Monoclinic Ta2CrSe6 from first principles

The starting structure is a calculated one from the Alexandria database (agm005756551).

Our DFT code relaxed the cell in rVV10, with our DFT code's soft PAW datasets, plane waves to 420 eV, Gaussian smearing of 0.1 eV. That geometry also served for the hybrid HSE06 (our DFT code), MGGAC (VASP) and r2SCAN+rVV10 (VASP).

Computing times, on virtual CPUs of a shared AMD EPYC server
Method | k-points | One run
rVV10 (our DFT code) | 8×4×8 | 1.9 min on 2 CPUs
MGGAC (VASP) | 8×4×8 | not given
r2SCAN+rVV10 (VASP) | 8×4×8 | not given
HSE06 (our DFT code) | 8×4×8 | 2.5 min on 16 CPUs
PBEsol+DMFT (w2dynamics) | 10×6×10 | not given
One run is the wall time to compute the 9-atom cell from scratch, at fixed geometry with those k-points, plus any analysis of its bands, orbitals and charges, which differs between methods. DMFT's k-points and times are for primitive cells, which can have fewer atoms, and one run covers its bands and all the iterations of its loop.

HSE06 tends to make a metal's bands too wide and its moments too large, so a GGA is often nearer to measurement. MGGAC is a meta-GGA whose exchange comes from a model hole and depends on the kinetic energy density alone. The density of states is a broadened average over interpolated bands, and can be 20% or more from the value at the Fermi level itself. Bulk Ta2CrSe6 was computed with parallel spins. At its relaxed geometry under rVV10, the lower of two antiparallel starts ends about 25 meV per magnetic atom higher, and no other order was tried. The geometry comes from the rVV10 functional, which tends to make lattice constants too large, by up to about 3%.

data_Ta2CrSe6
_symmetry_space_group_name_H-M 'C2/m'
_symmetry_Int_Tables_number 12
_cell_length_a 16.259
_cell_length_b 3.566
_cell_length_c 7.58
_cell_angle_alpha 90
_cell_angle_beta 108.47
_cell_angle_gamma 90
loop_
_atom_site_label
_atom_site_fract_x
_atom_site_fract_y
_atom_site_fract_z
Cr1 0 0 0
Se1 0.1649 0 0.0758
Se2 0.1668 0 0.5824
Se3 0.4933 0 0.238
Ta1 0.6563 0 0.3216

At 0 K, rVV10 finds no imaginary vibration at the zone centre.

Formation energy (eV/atom): rVV10 gives −0.635
Spin moment per atom (μB): rVV10 gives 0.27, HSE06 gives 0.29, MGGAC gives 0.29, r2SCAN+rVV10 gives 0.28
Volume per atom (Å³): rVV10 gives 23.15
Bulk modulus (GPa): rVV10 gives 36
Density of states at E_F (states/eV per atom): rVV10 gives 0.36, HSE06 gives 0.22, MGGAC gives 0.29, r2SCAN+rVV10 gives 0.29
Shear modulus (GPa): rVV10 gives 18
Highest phonon at Γ (cm⁻¹): rVV10 gives 277

It has no band gap in rVV10, and the states at the Fermi level are mainly Ta d and Se p. It has none in HSE06 either. Dynamical mean-field theory (PBEsol+DMFT in w2dynamics; U = 4.5 eV and J = 0.7 eV on Cr d; a static U of 3 eV on Se p) describes the paramagnet at 600 K. Such results depend on U and J, and some true Mott insulators stay metals. The paramagnet is a bad metal, in which d electrons of Cr scatter too strongly to form quasiparticles, so it has no mass enhancement. It has unscreened d moments of up to 2.9 μB.